Crystal record: AuLiBrI (P3m1)

This crystal was derived from AuCuBrI (P3m1; itself made from CuI by substitution) by replacing Cu by Li.

The geometry is from PBE+D3(BJ) (GPAW, 550 eV cutoff) under symmetry constraints. Values from the machine-learned potential PET-MAD-S 1.6+D3(BJ) follow a separate relaxation.

Computing times, on virtual CPUs of a shared server
Method | k-points | One run
PBE+D3(BJ) (GPAW) | 7×7×1 | 1.8 min on 2 CPUs
PET-MAD-S 1.6+D3(BJ) | n/a | under 1 s on 1 CPU
One run is the wall time to compute the 12-atom cell from scratch, at fixed geometry with those k-points, plus any analysis of its bands, orbitals and charges, which differs between methods.

A machine-learned potential finds that this structure, once disturbed, distorts and gains at least 28 meV per atom. Spin-orbit coupling is left out of the properties listed below, though the crystal holds I. The formation energy's elemental references include the Br2 molecule and the I2 molecule.

Property | Method and value
Band gap (eV) | PBE+D3(BJ) gives 0.72
Formation energy (eV/atom) | PBE+D3(BJ) gives −0.772, PET-MAD-S 1.6+D3(BJ) gives −0.833
Volume per atom (Å³) | PBE+D3(BJ) gives 28.05, PET-MAD-S 1.6+D3(BJ) gives 28.73
Harmonic-mean electron mass (m_e) | PBE+D3(BJ) gives 0.199

In PBE+D3(BJ) the gap is direct; the valence edge is mainly I p and Au d.

At 0 K, PET-MAD-S 1.6+D3(BJ) finds it unstable, with imaginary vibration at the zone centre (down to 37i cm⁻¹).

data_AuLiBrI
_symmetry_space_group_name_H-M 'P3m1'
_symmetry_Int_Tables_number 156
_cell_length_a 4.308
_cell_length_b 4.308
_cell_length_c 20.944
_cell_angle_alpha 90
_cell_angle_beta 90
_cell_angle_gamma 120
loop_
_atom_site_label
_atom_site_fract_x
_atom_site_fract_y
_atom_site_fract_z
Li1 0.3333 0.6667 0.0593
Li2 0 0 0.4553
Li3 0.6667 0.3333 0.707
Br1 0 0 0.3245
Br2 0.3333 0.6667 0.1845
Br3 0.3333 0.6667 0.4989
I1 0 0 0.6484
I2 0.6667 0.3333 0.8447
I3 0 0 0.9985
Au1 0 0 0.7784
Au2 0 0 0.1274
Au3 0.3333 0.6667 0.3729